Relaxed structures: TiMoAl10

One point defect at a time was put into TiMoAl10: Al vacancy (site 3 of 5); Ti-on-Al antisite (site 4 of 5). The perfect cell has 36 atoms. Its lattice was held, and the atoms relaxed.

TiMoAl10 (P312), relaxed in PBE (VASP):
{"group": "P312", "cell": {"a": 4.945, "c": 9.0}, "sites": [["Al", "1a", 0, 0, 0], ["Al", "1b", 0, 0, 0.5], ["Al", "1d", "1/3", "2/3", 0.5], ["Al", "1e", "2/3", "1/3", 0], ["Al", "6l", 0.0041, 0.3389, 0.2477], ["Mo", "1c", "1/3", "2/3", 0], ["Ti", "1f", "2/3", "1/3", 0.5]]}

A neutral Al vacancy (site 3 of 5) in TiMoAl10 (P312), 36-atom cell, relaxed in PBE (VASP):
{"group": "R32", "cell": {"a": 8.565, "c": 26.999}, "sites": [["Al", "6c", 0, 0, 0.333], ["Al", "9d", 0, 0.3243, 0], ["Al", "9e", 0, 0.3356, 0.5], ["Al", "9e", 0, 0.6667, 0.5], ["Al", "18f", 0.105, 0.885, 0.9195], ["Al", "18f", 0.1075, 0.8844, 0.5844], ["Al", "18f", 0.1102, 0.5552, 0.917], ["Mo", "9d", 0, 0.6516, 0], ["Ti", "3b", 0, 0, 0.5], ["Ti", "6c", 0, 0, 0.1657]]}

A neutral Ti-on-Al antisite (site 4 of 5) in TiMoAl10 (P312), 36-atom cell, relaxed in PBE (VASP):
{"group": "R32", "cell": {"a": 8.565, "c": 26.999}, "sites": [["Al", "3b", 0, 0, 0.5], ["Al", "6c", 0, 0, 0.1677], ["Al", "6c", 0, 0, 0.3331], ["Al", "9d", 0, 0.6673, 0], ["Al", "9e", 0, 0.3323, 0.5], ["Al", "18f", 0.1084, 0.5523, 0.9169], ["Al", "18f", 0.1084, 0.5526, 0.5833], ["Al", "18f", 0.1099, 0.5533, 0.2503], ["Mo", "9d", 0, 0.3352, 0], ["Ti", "3a", 0, 0, 0], ["Ti", "9e", 0, 0.6669, 0.5]]}
